Computed properties of CsK3Au2As2 (Pm)

The starting structure is a calculated one from the Open Quantum Materials Database.

r2SCAN: meta-GGA DFT (our DFT code), gave the structure
HSE06: hybrid DFT (VASP), at the r2SCAN geometry
PBEsol: plane-wave DFT (our DFT code), relaxed for itself
MACE-MPA-0: machine-learned potential, relaxed for itself

Computing times, on virtual CPUs of a shared AMD EPYC server
Method | k-points | One run
r2SCAN (our DFT code) | 5×4×4 | 1.8 min on 1 CPU
PBEsol (our DFT code) | 5×4×4 | 67 s on 1 CPU
r2SCAN+D3(BJ)-ATM (our DFT code) | 5×4×4 | 70 s on 1 CPU
TASK (GPAW) | 5×4×4 | not given
r2SCAN50 (our DFT code) | 3×3×3 | 2.5 min on 2 CPUs
HSE06 (VASP) | 3×3×3 | not given
MACE-MPA-0 | n/a | under 1 s on 1 CPU
One run is the wall time to compute the 8-atom cell from scratch, at fixed geometry with those k-points, plus any analysis of its bands, orbitals and charges, which differs between methods.

The crystal is monoclinic (Pm). Its primitive cell in fractional coordinates:
a, b, c = 6.234, 6.42, 6.63 Å; α, β, γ = 90°, 107.23°, 90°
K 0.6634 0 0.322
K 0.9405 0.5 0.6626
K 0.2915 0.5 0.3298
As 0.2507 0 0.5565
As 0.7108 0.5 0.0904
Cs 0.0134 0 0.9932
Au 0.4709 0.2547 0.8233
Au 0.4709 0.7453 0.8233

Property | r2SCAN | HSE06 | PBEsol | MACE-MPA-0
Band gap (eV) | 1.13 | 1.47 | 0.85 | n/a
Formation energy (eV/atom) | −0.610 | n/a | −0.469 | −0.491
Volume per atom (Å³) | 31.68 | n/a | 30.58 | 32.76
Bulk modulus (GPa) | n/a | n/a | 21 | 18
Harmonic-mean electron mass (m_e) | 0.344 | n/a | 0.308 | n/a
Shear modulus (GPa) | n/a | n/a | 9 | 6
Debye temperature from elasticity (K) | n/a | n/a | 136 | 115
Highest TO phonon at Γ (cm⁻¹) | 208 | n/a | 212 | 199

In r2SCAN the gap is direct. r2SCAN50 typically makes a semiconductor's gap 2.2 eV too wide. The hybrid r2SCAN50 in our DFT code disagrees on the band gap, giving 3.45 eV.

At 0 K, r2SCAN finds no imaginary vibration at the zone centre.